Relaxed structures: Ba3Ti2ZrO9

Biaxial strain was applied to Ba3Ti2ZrO9 in the (001) plane. Positive strain is tensile. The atoms and the rest of the lattice relaxed, so that the only stress is the imposed one.

Ba3Ti2ZrO9 (Cmmm), -0.8% biaxial strain in the (001) plane, relaxed in r2SCAN (VASP):
{"group": "Cmmm", "cell": {"a": 5.695, "b": 17.08, "c": 4.111}, "sites": [["Ba", "2c", 0, 0.5, 0.5], ["Ba", "4j", 0, 0.1704, 0.5], ["O", "2d", 0, 0, 0.5], ["O", "4e", 0.25, 0.25, 0], ["O", "4j", 0, 0.3313, 0.5], ["O", "8p", 0.2403, 0.4131, 0], ["Ti", "4i", 0, 0.3319, 0], ["Zr", "2a", 0, 0, 0]]}

Ba3Ti2ZrO9 (Cmmm), -0.8% biaxial strain in the (001) plane, relaxed in PBE (VASP):
{"group": "Cmmm", "cell": {"a": 5.728, "b": 17.178, "c": 4.135}, "sites": [["Ba", "2c", 0, 0.5, 0.5], ["Ba", "4j", 0, 0.1707, 0.5], ["O", "2d", 0, 0, 0.5], ["O", "4e", 0.25, 0.25, 0], ["O", "4j", 0, 0.3313, 0.5], ["O", "8p", 0.2405, 0.4132, 0], ["Ti", "4i", 0, 0.332, 0], ["Zr", "2a", 0, 0, 0]]}

Ba3Ti2ZrO9 (Cmmm), -1.6% biaxial strain in the (001) plane, relaxed in r2SCAN (VASP):
{"group": "Cmmm", "cell": {"a": 5.649, "b": 16.942, "c": 4.134}, "sites": [["Ba", "2c", 0, 0.5, 0.5], ["Ba", "4j", 0, 0.1702, 0.5], ["O", "2d", 0, 0, 0.5], ["O", "4e", 0.25, 0.25, 0], ["O", "4j", 0, 0.3314, 0.5], ["O", "8p", 0.2403, 0.413, 0], ["Ti", "4i", 0, 0.3317, 0], ["Zr", "2a", 0, 0, 0]]}

Ba3Ti2ZrO9 (Cmmm), -1.6% biaxial strain in the (001) plane, relaxed in PBE (VASP):
{"group": "Cmmm", "cell": {"a": 5.682, "b": 17.04, "c": 4.158}, "sites": [["Ba", "2c", 0, 0.5, 0.5], ["Ba", "4j", 0, 0.1704, 0.5], ["O", "2d", 0, 0, 0.5], ["O", "4e", 0.25, 0.25, 0], ["O", "4j", 0, 0.3313, 0.5], ["O", "8p", 0.2404, 0.4131, 0], ["Ti", "4i", 0, 0.3318, 0], ["Zr", "2a", 0, 0, 0]]}

Ba3Ti2ZrO9 (Cmmm), -2.4% biaxial strain in the (001) plane, relaxed in r2SCAN (VASP):
{"group": "Cmmm", "cell": {"a": 5.603, "b": 16.804, "c": 4.157}, "sites": [["Ba", "2c", 0, 0.5, 0.5], ["Ba", "4j", 0, 0.1699, 0.5], ["O", "2d", 0, 0, 0.5], ["O", "4e", 0.25, 0.25, 0], ["O", "4j", 0, 0.3314, 0.5], ["O", "8p", 0.2403, 0.4129, 0], ["Ti", "4i", 0, 0.3315, 0], ["Zr", "2a", 0, 0, 0]]}

Ba3Ti2ZrO9 (Cmmm), -2.4% biaxial strain in the (001) plane, relaxed in PBE (VASP):
{"group": "Cmmm", "cell": {"a": 5.636, "b": 16.901, "c": 4.183}, "sites": [["Ba", "2c", 0, 0.5, 0.5], ["Ba", "4j", 0, 0.1702, 0.5], ["O", "2d", 0, 0, 0.5], ["O", "4e", 0.25, 0.25, 0], ["O", "4j", 0, 0.3313, 0.5], ["O", "8p", 0.2404, 0.413, 0], ["Ti", "4i", 0, 0.3316, 0], ["Zr", "2a", 0, 0, 0]]}

Ba3Ti2ZrO9 (Cmmm), -2.4% biaxial strain in the (001) plane, other dimensions held, relaxed in r2SCAN (VASP):
{"group": "Cmmm", "cell": {"a": 5.603, "b": 16.804, "c": 4.089}, "sites": [["Ba", "2c", 0, 0.5, 0.5], ["Ba", "4j", 0, 0.1699, 0.5], ["O", "2d", 0, 0, 0.5], ["O", "4e", 0.25, 0.25, 0], ["O", "4j", 0, 0.3314, 0.5], ["O", "8p", 0.2403, 0.413, 0], ["Ti", "4i", 0, 0.3315, 0], ["Zr", "2a", 0, 0, 0]]}

Ba3Ti2ZrO9 (Cmmm), -2.4% biaxial strain in the (001) plane, other dimensions held, relaxed in PBE (VASP):
{"group": "Cmmm", "cell": {"a": 5.636, "b": 16.901, "c": 4.113}, "sites": [["Ba", "2c", 0, 0.5, 0.5], ["Ba", "4j", 0, 0.1701, 0.5], ["O", "2d", 0, 0, 0.5], ["O", "4e", 0.25, 0.25, 0], ["O", "4j", 0, 0.3313, 0.5], ["O", "8p", 0.2405, 0.4131, 0], ["Ti", "4i", 0, 0.3316, 0], ["Zr", "2a", 0, 0, 0]]}
